Relaxed structures: HfTiSi2

Films of HfTiSi2 with (010) faces were cut to different thicknesses. Each has the bulk's composition, and bare surfaces. Indices refer to the conventional cell of the ordered crystal (Pmn21). The in-plane lattice was held at the bulk's, and all atoms relaxed.

The (010) surface of HfTiSi2 (Pmn21), 6.6 Å film, relaxed in PBEsol (VASP):
8
Lattice="5.099 0 0 0 3.6877 0 0 0 18.6471" pbc="T T F"
Hf 0.591 0 6.813
Si 3.195 0 7.256
Si 1.911 1.844 8.067
Ti 4.501 1.844 8.824
Ti 1.952 0 9.823
Si 4.46 0 10.58
Si 0.645 1.844 11.391
Hf 3.141 1.844 11.834

The (010) surface of HfTiSi2 (Pmn21), 13.3 Å film, relaxed in PBEsol (VASP):
16
Lattice="5.099 0 0 0 3.6877 0 0 0 25.2876" pbc="T T F"
Hf 0.585 0 6.803
Si 3.19 0 7.266
Si 1.892 1.844 8.055
Ti 4.498 1.844 8.817
Ti 1.907 0 9.825
Si 4.39 0 10.59
Si 0.729 1.844 11.182
Hf 3.205 1.844 12.141
Hf 0.655 0 13.147
Si 3.278 0 14.105
Si 1.84 1.844 14.698
Ti 4.456 1.844 15.463
Ti 1.949 0 16.471
Si 4.442 0 17.232
Si 0.64 1.844 18.022
Hf 3.135 1.844 18.485

The (010) surface of HfTiSi2 (Pmn21), 19.9 Å film, relaxed in PBEsol (VASP):
24
Lattice="5.099 0 0 0 3.6877 0 0 0 31.928" pbc="T T F"
Hf 0.581 0 6.797
Si 3.186 0 7.266
Si 1.885 1.844 8.051
Ti 4.492 1.844 8.817
Ti 1.904 0 9.818
Si 4.385 0 10.591
Si 0.729 1.844 11.179
Hf 3.202 1.844 12.145
Hf 0.658 0 13.145
Si 3.282 0 14.106
Si 1.831 1.844 14.691
Ti 4.46 1.844 15.464
Ti 1.91 0 16.464
Si 4.38 0 17.237
Si 0.733 1.844 17.822
Hf 3.208 1.844 18.783
Hf 0.652 0 19.783
Si 3.278 0 20.749
Si 1.836 1.844 21.337
Ti 4.453 1.844 22.11
Ti 1.943 0 23.111
Si 4.435 0 23.877
Si 0.636 1.844 24.662
Hf 3.13 1.844 25.131
